Tetragonal PbSi6C7 from first principles

PbSi6C7 was built from SnSi6C7 (I-4m2; itself made from SiC by substitution) by replacing Sn by Pb.

We optimised the atoms and lattice with plane-wave PBE in VASP, keeping the symmetry. For comparison we relaxed it with the machine-learned potential PET-OMat-S.

Computing times, on virtual CPUs of a shared server
Method | k-points | One run
PBE (VASP) | 8×8×8 | 4 min on 1 CPU
PET-OMat-S | n/a | under 1 s on 1 CPU
One run is the wall time to compute the 14-atom cell from scratch, at fixed geometry with those k-points, plus any analysis of its bands, orbitals and charges, which differs between methods.

Spin-orbit coupling is left out of the properties listed below, though the crystal holds Pb. The formation energy's elemental references include diamond-cubic C.

The crystal is tetragonal (I-4m2). Its primitive cell in POSCAR format:
PbSi6C7
1.0
0 -3.1772 0
-3.1772 0 0
1.5886 -1.5886 -15.8991
C Si Pb
7 6 1
Direct
0.9324 0.0676 0.1353
0.3647 0.6353 0.2706
0.7988 0.2012 0.4023
0.2012 0.7988 0.5977
0.6353 0.3647 0.7294
0.0676 0.9324 0.8647
0.5 0.5 0
0.3307 0.1693 0.3386
0.1693 0.3307 0.6614
0.6015 0.8985 0.7971
0.0338 0.4662 0.9324
0.4662 0.0338 0.0676
0.8985 0.6015 0.2029
0.75 0.75 0.5

At 0 K, PET-OMat-S finds no imaginary vibration in a supercell of 56 atoms. In PBE it is unstable against its elements.

Band gap (eV): PBE gives 0.69
Formation energy (eV/atom): PBE gives 0.061, PET-OMat-S gives 0.065
Volume per atom (Å³): PBE gives 11.46, PET-OMat-S gives 11.44
Bulk modulus (GPa): PET-OMat-S gives 185

In PBE the gap is indirect; the valence edge is mainly C p; the conduction edge is mainly Si p and C s. The tight-binding model GFN1-xTB disagrees on the band gap, giving 1.87 eV. mBJ in the program VASP has no result, as it failed a test of convergence.